Relaxed structures: MgCd2Te3

A uniaxial stress strained MgCd2Te3 along [11-20]. Positive strain is tensile. Indices refer to the conventional cell of the ordered crystal (P3m1). On the cubic axes of the simpler crystal in which Mg and Cd aren't told apart, [11-20] is of the type <110>. The atoms and the rest of the lattice relaxed, so that the only stress is the imposed one.

MgCd2Te3 (P3m1), -2.4% uniaxial strain along [11-20], relaxed in PBEsol (VASP):
{"group": "Cm", "cell": {"a": 8.025, "b": 4.474, "c": 22.507, "beta": 90.82}, "sites": [["Cd", "2a", 0.0017, 0, 0.4996], ["Cd", "2a", 0.0017, 0, 0.9992], ["Cd", "2a", 0.1685, 0.5, 0.3317], ["Cd", "2a", 0.3351, 0, 0.6671], ["Mg", "2a", 0.1681, 0.5, 0.8343], ["Mg", "2a", 0.3349, 0, 0.1666], ["Te", "2a", 0.165, 0.5, 0.2068], ["Te", "2a", 0.1651, 0.5, 0.7104], ["Te", "2a", 0.3317, 0, 0.5424], ["Te", "2a", 0.3317, 0, 0.0427], ["Te", "2a", 0.4982, 0.5, 0.8744], ["Te", "2a", 0.4984, 0.5, 0.3748]]}

MgCd2Te3 (P3m1), -1.2% uniaxial strain along [11-20], relaxed in PBEsol (VASP):
{"group": "Cm", "cell": {"a": 7.982, "b": 4.529, "c": 22.445, "beta": 90.42}, "sites": [["Cd", "2a", 0.0008, 0, 0.4998], ["Cd", "2a", 0.0008, 0, 0.9995], ["Cd", "2a", 0.1676, 0.5, 0.3319], ["Cd", "2a", 0.3341, 0, 0.6673], ["Mg", "2a", 0.1674, 0.5, 0.8344], ["Mg", "2a", 0.3342, 0, 0.1668], ["Te", "2a", 0.1658, 0.5, 0.7102], ["Te", "2a", 0.1659, 0.5, 0.2066], ["Te", "2a", 0.3324, 0, 0.5422], ["Te", "2a", 0.3325, 0, 0.0425], ["Te", "2a", 0.4992, 0.5, 0.8742], ["Te", "2a", 0.4993, 0.5, 0.3746]]}

MgCd2Te3 (P3m1), +1.2% uniaxial strain along [11-20], relaxed in PBEsol (VASP):
{"group": "Cm", "cell": {"a": 7.896, "b": 4.639, "c": 22.321, "beta": 90.44}, "sites": [["Cd", "2a", 0.0007, 0, 0.9998], ["Cd", "2a", 0.0007, 0, 0.5002], ["Cd", "2a", 0.1675, 0.5, 0.6677], ["Cd", "2a", 0.3342, 0, 0.3323], ["Mg", "2a", 0.1676, 0.5, 0.1671], ["Mg", "2a", 0.3342, 0, 0.8348], ["Te", "2a", 0.1657, 0.5, 0.0421], ["Te", "2a", 0.1658, 0.5, 0.5419], ["Te", "2a", 0.3326, 0, 0.7098], ["Te", "2a", 0.3326, 0, 0.2061], ["Te", "2a", 0.4992, 0.5, 0.3742], ["Te", "2a", 0.4992, 0.5, 0.8738]]}

MgCd2Te3 (P3m1), +2.4% uniaxial strain along [11-20], relaxed in PBEsol (VASP):
{"group": "Cm", "cell": {"a": 7.851, "b": 4.694, "c": 22.257, "beta": 90.9}, "sites": [["Cd", "2a", 0.0014, 0, 0], ["Cd", "2a", 0.0015, 0, 0.5005], ["Cd", "2a", 0.1683, 0.5, 0.668], ["Cd", "2a", 0.3348, 0, 0.3325], ["Mg", "2a", 0.1685, 0.5, 0.1673], ["Mg", "2a", 0.3351, 0, 0.835], ["Te", "2a", 0.1649, 0.5, 0.042], ["Te", "2a", 0.1649, 0.5, 0.5417], ["Te", "2a", 0.3318, 0, 0.7097], ["Te", "2a", 0.3319, 0, 0.2058], ["Te", "2a", 0.4983, 0.5, 0.374], ["Te", "2a", 0.4985, 0.5, 0.8735]]}

MgCd2Te3 (P3m1), +2.4% uniaxial strain along [11-20], other dimensions held, relaxed in PBEsol (VASP):
{"group": "Cm", "cell": {"a": 7.939, "b": 4.694, "c": 22.384, "beta": 90.0}, "sites": [["Cd", "2a", 0.0011, 0, 0], ["Cd", "2a", 0.0015, 0, 0.4996], ["Cd", "2a", 0.168, 0.5, 0.3321], ["Cd", "2a", 0.335, 0, 0.6674], ["Mg", "2a", 0.1684, 0.5, 0.8327], ["Mg", "2a", 0.335, 0, 0.1651], ["Te", "2a", 0.1648, 0.5, 0.9581], ["Te", "2a", 0.1651, 0.5, 0.4584], ["Te", "2a", 0.3315, 0, 0.2905], ["Te", "2a", 0.3321, 0, 0.7939], ["Te", "2a", 0.4986, 0.5, 0.6259], ["Te", "2a", 0.4988, 0.5, 0.1264]]}
